Orthorhombic Mg5ZrPd3Zn3 from first principles

Mg5ZrPd3Zn3 was modelled from Sc2PdZn (Fm-3m) by replacing 83.3% of the Sc by Mg in an ordered pattern, then replacing Sc by Zr.

Method
The DFT code relaxed the cell in PBEsol, with the DFT code's soft PAW datasets, plane waves to 420 eV, Gaussian smearing of 0.1 eV. A copy was also relaxed with the hybrid HSE06, the machine-learned potential PET-OMat-S and r2SCAN.

Computing times, on virtual CPUs of a shared Intel Xeon server
Method | k-points | One run
PBEsol | 7×7×7 | 4.1 min on 1 CPU
r2SCAN | 7×7×7 | 3.5 min on 2 CPUs
HSE06 | 7×7×7 | 3.6 min on 16 CPUs
PET-OMat-S | n/a | under 1 s on 1 CPU
One run is the wall time to compute the 12-atom cell from scratch, at fixed geometry with those k-points, plus any analysis of its bands, orbitals and charges, which differs between methods.

HSE06 tends to make a metal's bands too wide and its moments too large, so a GGA is often nearer to measurement. The density of states is a broadened average over interpolated bands, and can be 20% or more from the value at the Fermi level itself.

Structure
Orthorhombic, Imm2 (No. 44), with a = 4.550 Å, b = 13.588 Å, c = 6.473 Å
Mg 4d (0, 0.1683, 0.250), 2b (0, 1/2, 0.251), 4d (0, 0.1664, 0.750)
Zr 2b (1/2, 0, 0.249)
Zn 4d (0, 0.3329, 0.496), 2a (0, 0, 0.501)
Pd 4d (0, 0.3367, 0.997), 2a (0, 0, 0.014)

Properties
Formation energy (eV/atom): PBEsol gives −0.393, HSE06 gives −0.463, PET-OMat-S gives −0.415, r2SCAN gives −0.408
Volume per atom (Å³): PBEsol gives 16.67, HSE06 gives 17.21, PET-OMat-S gives 17.31, r2SCAN gives 16.91
Bulk modulus (GPa): r2SCAN gives 83
Density of states within 0.4 eV of E_F (states/eV per atom): PBEsol gives 0.43, HSE06 gives 0.36, r2SCAN gives 0.41
Shear modulus (GPa): r2SCAN gives 35
Debye temperature from elasticity (K): r2SCAN gives 316
Highest phonon at Γ (cm⁻¹): PBEsol gives 282, PET-OMat-S gives 266, r2SCAN gives 283

It has no band gap in PBEsol. It has none in HSE06 either.

Stability
At 0 K, PBEsol finds no imaginary vibration at the zone centre, though PET-OMat-S finds almost no stiffness against one strain.